Relaxed structures: W2Mo

In W2Mo, every W atom was replaced by Ti or Nb. Each began in the structure of W2Mo, and the atoms and the lattice relaxed within its symmetry.

Ti2Mo (P-3m1), relaxed in PBEsol (our DFT code):
{"group": "P-3m1", "cell": {"a": 4.404, "c": 2.811}, "sites": [["Mo", "1b", 0, 0, 0.5], ["Ti", "2d", "1/3", "2/3", 0.785]]}

Ti2Mo (P-3m1), relaxed in PBE (GPAW):
{"group": "P-3m1", "cell": {"a": 4.459, "c": 2.841}, "sites": [["Mo", "1b", 0, 0, 0.5], ["Ti", "2d", "1/3", "2/3", 0.7849]]}

Nb2Mo (P-3m1), relaxed in PBE (GPAW):
{"group": "P-3m1", "cell": {"a": 4.553, "c": 2.867}, "sites": [["Mo", "1b", 0, 0, 0.5], ["Nb", "2d", "1/3", "2/3", 0.8253]]}

Nb2Mo (P-3m1), relaxed in r2SCAN (our DFT code):
{"group": "P-3m1", "cell": {"a": 4.525, "c": 2.892}, "sites": [["Mo", "1b", 0, 0, 0.5], ["Nb", "2d", "1/3", "2/3", 0.824]]}

Ti2Mo (P-3m1), held on the lattice of W2Mo, relaxed in PBEsol (our DFT code):
{"group": "P-3m1", "cell": {"a": 4.451, "c": 2.724}, "sites": [["Mo", "1b", 0, 0, 0.5], ["Ti", "2d", "1/3", "2/3", 0.7894]]}

Ti2Mo (P-3m1), held on the lattice of W2Mo, relaxed in PBE (GPAW):
{"group": "P-3m1", "cell": {"a": 4.49, "c": 2.75}, "sites": [["Mo", "1b", 0, 0, 0.5], ["Ti", "2d", "1/3", "2/3", 0.7896]]}
